Relaxed structures: LiCrS2

In LiCrS2, one Cr atom in 8 was replaced by Ti, Ni or Pb. All runs used one cell of 32 atoms, in which the atoms and the lattice relaxed.

Ti substituting for Cr in LiCrS2 (C2/m), 1 in 8, spin-polarized, relaxed in PBEsol (VASP):
{"group": "C2/m", "cell": {"a": 11.649, "b": 6.851, "c": 13.282, "beta": 115.68}, "sites": [["Cr", "2b", 0, 0.5, 0], ["Cr", "4e", 0.25, 0.25, 0], ["Cr", "4h", 0, 0.2499, 0.5], ["Cr", "4i", 0.2495, 0, 0.4998], ["Li", "4i", 0.1243, 0.5, 0.2508], ["Li", "4i", 0.1253, 0, 0.2512], ["Li", "8j", 0.124, 0.2515, 0.7488], ["S", "4i", 0.0258, 0, 0.3874], ["S", "4i", 0.0267, 0.5, 0.3886], ["S", "4i", 0.2236, 0.5, 0.1123], ["S", "4i", 0.228, 0, 0.1149], ["S", "8j", 0.0263, 0.2545, 0.884], ["S", "8j", 0.224, 0.2501, 0.6125], ["Ti", "2a", 0, 0, 0]]}

Ni substituting for Cr in LiCrS2 (C2/m), 1 in 8, spin-polarized, relaxed in PBEsol (VASP):
{"group": "C2/m", "cell": {"a": 11.676, "b": 6.883, "c": 13.168, "beta": 116.1}, "sites": [["Cr", "2b", 0, 0.5, 0], ["Cr", "4e", 0.25, 0.25, 0], ["Cr", "4h", 0, 0.2502, 0.5], ["Cr", "4i", 0.2489, 0.5, 0.4996], ["Li", "4i", 0.1219, 0, 0.2465], ["Li", "4i", 0.1249, 0.5, 0.249], ["Li", "8j", 0.1266, 0.2485, 0.7511], ["Ni", "2a", 0, 0, 0], ["S", "4i", 0.0241, 0.5, 0.3857], ["S", "4i", 0.0264, 0, 0.3877], ["S", "4i", 0.2151, 0, 0.1056], ["S", "4i", 0.2245, 0.5, 0.1136], ["S", "8j", 0.0277, 0.2494, 0.8907], ["S", "8j", 0.2246, 0.25, 0.6131]]}

Pb substituting for Cr in LiCrS2 (C2/m), 1 in 8, spin-polarized, relaxed in PBEsol (VASP):
{"group": "C2/m", "cell": {"a": 11.975, "b": 7.027, "c": 13.339, "beta": 116.37}, "sites": [["Cr", "2b", 0, 0.5, 0], ["Cr", "4e", 0.25, 0.25, 0], ["Cr", "4h", 0, 0.2503, 0.5], ["Cr", "4i", 0.2496, 0, 0.4997], ["Li", "4i", 0.1275, 0, 0.2549], ["Li", "4i", 0.1282, 0.5, 0.254], ["Li", "8j", 0.1236, 0.2479, 0.7457], ["Pb", "2a", 0, 0, 0], ["S", "4i", 0.0273, 0, 0.3897], ["S", "4i", 0.0286, 0.5, 0.3918], ["S", "4i", 0.223, 0.5, 0.1112], ["S", "4i", 0.2433, 0, 0.1194], ["S", "8j", 0.0308, 0.2743, 0.8799], ["S", "8j", 0.2226, 0.25, 0.61]]}
